Computed properties of Ir3PtSn8 (Pm-3m)

This crystal was built from PtSn2 (Fm-3m) by replacing 75% of the Pt by Ir in an ordered pattern.

The geometry is from r2SCAN (500 eV cutoff) under symmetry constraints. Values from the hybrid HSE06, PBEsol and the machine-learned potential MACE-MPA-0 follow a separate relaxation.

Computing times, on virtual CPUs of a shared AMD EPYC server
Method | k-points | One run
r2SCAN | 5×5×5 | 35 s on 1 CPU
PBEsol | 5×5×5 | 22 s on 1 CPU
HSE06 | 5×5×5 | 31 s on 8 CPUs
MACE-MPA-0 | n/a | under 1 s on 1 CPU
One run is the wall time to compute the 12-atom cell from scratch, at fixed geometry with those k-points, plus any analysis of its bands, orbitals and charges, which differs between methods.

HSE06 tends to make a metal's bands too wide and its moments too large, so a GGA is often nearer to measurement. The density of states is a broadened average over interpolated bands, and can be 20% or more from the value at the Fermi level itself.

{"space_group": "Pm-3m (No. 221)", "abc_angstrom": [6.384, 6.384, 6.384], "angles": [90, 90, 90], "sites": [["Sn", "8g", 0.2478, 0.2478, 0.2478], ["Ir", "3d", 0, 0, 0.5], ["Pt", "1b", 0.5, 0.5, 0.5]]}

Property | r2SCAN | HSE06 | PBEsol | MACE-MPA-0
Formation energy (eV/atom) | −0.355 | −0.442 | −0.370 | −0.348
Volume per atom (Å³) | 21.68 | 21.47 | 21.48 | 22.16
Bulk modulus (GPa) | n/a | 126 | 127 | 93
Density of states within 0.4 eV of E_F (states/eV per atom) | 0.32 | 0.26 | 0.35 | n/a
Shear modulus (GPa) | n/a | n/a | 39 | 29
Debye temperature from elasticity (K) | n/a | n/a | 227 | 197

It has no band gap in r2SCAN, and the states at the Fermi level are mainly Sn p and Ir d. It has none in HSE06 either.

At 0 K, r2SCAN finds no imaginary vibration at the zone centre.